Relaxed structures: InGa2AlSb4

The Al and In atoms of InGa2AlSb4 were arranged in different patterns on the sites that they share. All patterns used one cell of 24 atoms with 6 of these sites, and the atoms and the lattice relaxed.

InGa2AlSb4 (P1), P1 order with 67% unlike pairs, relaxed in r2SCAN (VASP):
24
Lattice="-1.3396 -4.4269 7.5445 6.0047 2.2072 7.5428 -7.3303 6.6186 -0.0123" pbc="T T T"
Al -7.328 6.615 -0.008
Ga -3.965 4.421 1.883
Sb -3.338 2.213 3.307
Al -0.676 2.209 3.74
In -0.667 -2.21 3.779
Sb 0.055 4.387 5.078
Sb 0.086 0.104 5.166
Ga -4.693 2.184 5.646
Ga -4.635 6.644 5.628
Sb -4.078 -0.022 7.044
Sb -4.136 4.41 7.041
Sb 3.345 2.209 7.08
In -1.355 4.415 7.496
In -1.312 -0.007 7.581
Sb -0.567 6.69 8.913
Sb -0.65 -2.322 9.003
Sb -0.601 2.242 9.077
Ga 2.027 2.22 9.439
Ga -5.356 4.371 9.434
Sb 2.572 -0.016 10.819
Sb -4.625 2.189 10.838
Al -1.978 2.191 11.343
Sb -1.316 4.329 12.781
Ga 1.321 -0.031 13.19

InGa2AlSb4 (P1), P1 order with 67% unlike pairs, relaxed in PBEsol (VASP):
24
Lattice="-1.3395 -4.4173 7.5308 5.9852 2.2018 7.5253 -7.2941 6.5852 -0.017" pbc="T T T"
Ga -3.94 4.4 1.875
Sb -3.33 2.199 3.296
Al -0.677 2.196 3.73
In -0.67 -2.206 3.771
Sb 0.062 4.367 5.07
Sb 0.088 0.096 5.158
Ga -4.664 2.167 5.632
Ga -4.602 6.611 5.612
Sb -4.063 -0.032 7.027
Sb -4.115 4.385 7.023
Sb 3.33 2.201 7.062
Al 5.983 2.199 7.527
In -1.348 4.393 7.477
In -1.309 -0.015 7.563
Sb -0.555 6.656 8.893
Sb -0.646 -2.318 8.987
Sb -0.593 2.226 9.052
Ga 2.027 2.209 9.415
Ga -5.323 4.344 9.411
Sb 2.561 -0.018 10.796
Sb -4.609 2.168 10.811
Al -1.971 2.173 11.315
Sb -1.3 4.306 12.749
Ga 1.32 -0.038 13.162

InGa2AlSb4 (P1), P1 order with 56% unlike pairs, relaxed in r2SCAN (VASP):
24
Lattice="-1.3379 -4.4233 7.541 6.0039 2.2079 7.542 -7.3344 6.623 -0.0088" pbc="T T T"
Ga -3.907 4.419 1.891
Sb -3.312 2.199 3.296
In -0.647 -2.205 3.802
Al -0.661 2.22 3.763
Sb 0.034 4.418 5.096
Sb 0.013 0.101 5.246
Ga 2.635 0.015 5.646
Ga -4.627 2.175 5.646
Sb -4.135 4.419 7.044
Sb -3.965 -0.018 7.064
Sb 3.224 2.215 7.058
In -1.34 -4.412 7.53
In -1.357 4.398 7.522
Al -1.314 0.004 7.563
Sb -0.651 -2.143 9.002
Sb -0.66 2.135 9.007
Sb -0.509 6.622 8.976
Ga 1.969 -2.212 9.44
Ga 1.972 2.21 9.439
Sb 2.593 -0.004 10.825
Sb -4.675 2.217 10.846
Al -2.015 2.177 11.293
Sb -1.228 4.298 12.678
Ga 1.311 0.005 13.184

InGa2AlSb4 (P1), P1 order with 56% unlike pairs, relaxed in PBEsol (VASP):
24
Lattice="-1.3348 -4.407 7.5145 5.9839 2.2055 7.5177 -7.3107 6.6036 -0.0047" pbc="T T T"
Ga -3.896 4.405 1.888
Sb -3.309 2.192 3.287
In -0.649 -2.193 3.79
Al -0.665 2.217 3.751
Sb 0.039 4.408 5.084
Sb 0.017 0.102 5.228
Ga 2.634 0.018 5.628
Ga -4.609 2.173 5.633
Sb -3.959 -0.016 7.041
Sb 3.212 2.211 7.035
Sb -4.121 4.409 7.024
Al -1.315 0.008 7.537
In -1.356 4.389 7.498
Sb -0.511 6.605 8.949
Sb -0.647 -2.135 8.971
Sb -0.652 2.135 8.979
Ga 1.966 -2.203 9.407
Ga 1.971 2.207 9.411
Sb 2.584 -0.003 10.788
Sb -4.668 2.213 10.809
Al -2.017 2.18 11.257
Sb -1.223 4.295 12.642
Ga 1.312 0.014 13.141
In 4.641 -2.188 15.02
